SrIn3 (R-3m)

This crystal was modelled from SrZn3 (R-3m) by replacing Zn by In.

Method
r2SCAN: meta-GGA DFT (our DFT code), gave the structure
PBEsol: plane-wave DFT (our DFT code), relaxed for itself

Computing times, on virtual CPUs of a shared Intel Xeon server
Method | k-points | One run
r2SCAN (our DFT code) | 9×9×9 | 52 s on 1 CPU
PBEsol (our DFT code) | 9×9×9 | 39 s on 1 CPU
r2SCAN+D4 (VASP) | 9×9×9 | not given
HSE06 (our DFT code) | 7×7×7 | 61 s on 4 CPUs
One run is the wall time to compute the 4-atom cell from scratch, at fixed geometry with those k-points, plus any analysis of its bands, orbitals and charges, which differs between methods.

The plasma energy is the unscreened one, from the bands' slopes on the Fermi surface, which was sampled on a fine grid of its own, and not on the k-mesh. It is not the plasmon's energy, which is shifted by transitions between bands. Among metals that have been measured, Drude fits to optical data mostly come within 10% of such values for simple and noble metals. They are up to about 40% lower for transition metals and their compounds, and lower still for strongly correlated ones. The mean over directions is a root mean square. The product ρλ of resistivity and mean free path follows from the Fermi surface alone, which was sampled on a fine grid of its own, and not on the k-mesh. It assumes one mean free path λ for all electrons, and gives neither ρ nor λ by itself. The smaller it is, the less resistivity a thin film's or wire's surfaces add. As a guide to real films it is rough: among metals that have been measured, fits to resistivity against thickness match it for some, and are larger for most, at times tenfold. The mean over directions is a harmonic one.

Properties
Formation energy (eV/atom): r2SCAN gives −0.382, PBEsol gives −0.292
Volume per atom (Å³): r2SCAN gives 30.67, PBEsol gives 29.34
Drude plasma energy (mean over directions), in eV: r2SCAN gives 4.36, PBEsol gives 4.63
Resistivity times mean free path, ρλ (mean over directions), in 10⁻¹⁶ Ω m²: r2SCAN gives 22.6, PBEsol gives 19.5

It has no band gap in r2SCAN. It has none in HSE06 either.

Stability
At 0 K, PBEsol finds an imaginary vibration in a supercell of 256 atoms, which may only come from too few k-points, though PBEsol in the program VASP finds no imaginary vibration at the zone centre.

Structure
Trigonal, R-3m (No. 166, hexagonal axes), with a = 4.806 Å, c = 18.399 Å
In 3b (0, 0, 1/2), 6c (0, 0, 0.2264)
Sr 3a (0, 0, 0)